Monoclinic Sr6Ca5La3 from first principles

Sr6Ca5La3 was built from Sr3Ca4 (R3m; itself made from Ca by substitution) by replacing 37.5% of the Ca by La in an ordered pattern.

Quantum ESPRESSO relaxed the cell in PBEsol, with GBRV 1.5 ultrasoft PBEsol pseudopotentials, cutoffs of 40 Ry for the orbitals and 320 Ry for the density, and Gaussian smearing of 0.1 eV. A copy was also relaxed with the machine-learned potential PET-OMAD-S.

Computing times, on virtual CPUs of a shared server
Method | k-points | One run
PBEsol (Quantum ESPRESSO) | 8×4×1 | 4.8 min on 8 CPUs
PET-OMAD-S | n/a | under 1 s on 1 CPU
One run is the wall time to compute the 14-atom cell from scratch, at fixed geometry with those k-points, plus any analysis of its bands, orbitals and charges, which differs between methods.

The density of states is a broadened average over interpolated bands, and can be 20% or more from the value at the Fermi level itself.

Formation energy (eV/atom): PBEsol gives 0.115, PET-OMAD-S gives 0.127
Volume per atom (Å³): PBEsol gives 43.47, PET-OMAD-S gives 43.26
Bulk modulus (GPa): PET-OMAD-S gives 16
Density of states within 0.4 eV of E_F (states/eV per atom): PBEsol gives 1.56

It has no band gap in PBEsol, and the states at the Fermi level are mainly La d and Sr d.

At 0 K, PET-OMAD-S finds a vibration that is very soft or unstable. In PBEsol it is unstable against its elements.

The crystal is monoclinic (Pm). Its primitive cell in POSCAR format:
Sr6Ca5La3
1.0
-1.9466 -3.3716 0
-5.9615 3.4419 -0.0228
1.9222 -1.1098 -22.6986
La Ca Sr
3 5 6
Direct
0 0.0063 0.0084
0 0.4239 0.2803
0 0.8566 0.5675
0.5 0.5064 0.0083
0 0.716 0.1443
0.5 0.2162 0.1441
0.5 0.9246 0.2797
0.5 0.3549 0.5681
0 0.1376 0.424
0.5 0.6391 0.4247
0.5 0.0655 0.7089
0 0.57 0.7118
0 0.2897 0.8635
0.5 0.7933 0.8663